Relaxed structures: LaTlSe2

In LaTlSe2, a fraction x of the La atoms was replaced by Y. Every composition used one cell of 12 atoms with 3 of these sites, and the atoms and the lattice relaxed.

La2YTl3Se6 (C2/m), relaxed in PBEsol:
{"group": "C2/m", "cell": {"a": 7.398, "b": 12.801, "c": 7.938, "beta": 108.07}, "sites": [["La", "4h", 0, 0.1665, 0.5], ["Se", "4i", 0.2496, 0.5, 0.2847], ["Se", "8j", 0.2314, 0.3393, 0.712], ["Tl", "2a", 0, 0, 0], ["Tl", "4g", 0, 0.3318, 0], ["Y", "2d", 0, 0.5, 0.5]]}

LaY2Tl3Se6 (C2/m), relaxed in PBEsol:
{"group": "C2/m", "cell": {"a": 7.256, "b": 12.556, "c": 7.956, "beta": 107.68}, "sites": [["La", "2c", 0, 0, 0.5], ["Se", "4i", 0.2241, 0.5, 0.7084], ["Se", "8j", 0.2433, 0.1727, 0.7117], ["Tl", "2b", 0, 0.5, 0], ["Tl", "4g", 0, 0.164, 0], ["Y", "4h", 0, 0.3331, 0.5]]}
